Relaxed structures: LaYTa2O8

In LaYTa2O8, one Ta atom in 4 (site 2 of 2) was replaced by Nb, Sn or W. All runs used one cell of 24 atoms, in which the atoms and the lattice relaxed.

Nb substituting for Ta (site 2 of 2) in LaYTa2O8 (P2), 1 in 4, relaxed in LDA (VASP):
24
Lattice="4.4003 0 5.4092 -5.1615 5.4832 -0.1235 -5.1615 -5.4832 -0.1235" pbc="T T T"
O -5.294 -3.04 -0.065
O -5.301 2.446 -0.056
O -7.813 0.45 0.437
O -2.653 0.445 0.552
Y -4.05 -1.295 1.226
Nb -6.642 1.691 1.167
Y -4.073 4.188 1.232
Ta -1.481 1.711 1.291
O -5.471 0.45 1.897
O -0.309 0.445 2.029
O -2.822 -3.037 2.514
O -5.649 -2.386 2.54
O -2.829 2.443 2.522
O -0.475 -2.385 2.678
O -3.015 -0.503 3.092
O 2.15 -0.498 3.208
Ta -1.855 -1.701 3.932
La -4.442 1.283 3.872
Ta -1.867 3.782 3.935
La 0.719 1.283 3.995
O -5.869 -0.503 4.651
O -0.711 -0.498 4.783
O -3.235 -2.386 5.204
O 1.914 -2.385 5.312

Sn substituting for Ta (site 2 of 2) in LaYTa2O8 (P2), 1 in 4, relaxed in LDA (VASP):
24
Lattice="4.411 0 5.4146 -5.1705 5.5126 -0.1265 -5.1705 -5.5126 -0.1265" pbc="T T T"
O -5.298 -3.049 -0.055
O -5.275 2.497 -0.094
O -7.882 0.357 0.365
O -2.642 0.448 0.546
Y -4.049 -1.298 1.24
Sn -6.653 1.709 1.164
Y -4.086 4.214 1.214
Ta -1.483 1.729 1.29
O -5.424 0.357 1.963
O -0.323 0.448 2.035
O -2.86 -3.015 2.548
O -5.659 -2.423 2.54
O -2.838 2.463 2.509
O -0.485 -2.37 2.707
O -2.993 -0.485 3.084
O -3.021 5.017 3.067
La -4.448 1.274 3.871
Ta -1.857 3.816 3.917
Ta -1.867 -1.696 3.952
La 0.723 1.293 3.998
O -0.704 -0.496 4.802
O -0.732 5.027 4.785
O -3.236 -2.423 5.202
O 1.931 -2.37 5.289

W substituting for Ta (site 2 of 2) in LaYTa2O8 (P2), 1 in 4, spin-polarized, relaxed in LDA (VASP):
24
Lattice="4.3795 0 5.3567 -5.1674 5.5123 -0.0977 -5.1674 -5.5123 -0.0977" pbc="T T T"
O -5.304 -3.064 -0.062
O -2.458 -2.38 -0.025
O -5.295 2.447 -0.011
O -7.855 0.458 0.529
O -2.667 0.466 0.578
Y -4.058 -1.301 1.236
W -6.656 1.702 1.193
Y -4.087 4.211 1.247
Ta -1.489 1.738 1.29
O -5.457 0.458 1.857
O -0.311 0.466 2.003
O -2.85 -3.065 2.494
O -5.67 -2.387 2.547
O -2.841 2.448 2.545
O -0.52 -2.38 2.606
O -3.058 -0.513 3.104
O 2.115 -0.524 3.214
Ta -1.88 -1.722 3.906
La -4.466 1.289 3.871
Ta -1.885 3.791 3.934
La 0.701 1.29 3.969
O -5.875 -0.513 4.638
O -0.713 -0.524 4.723
O -3.263 -2.387 5.195
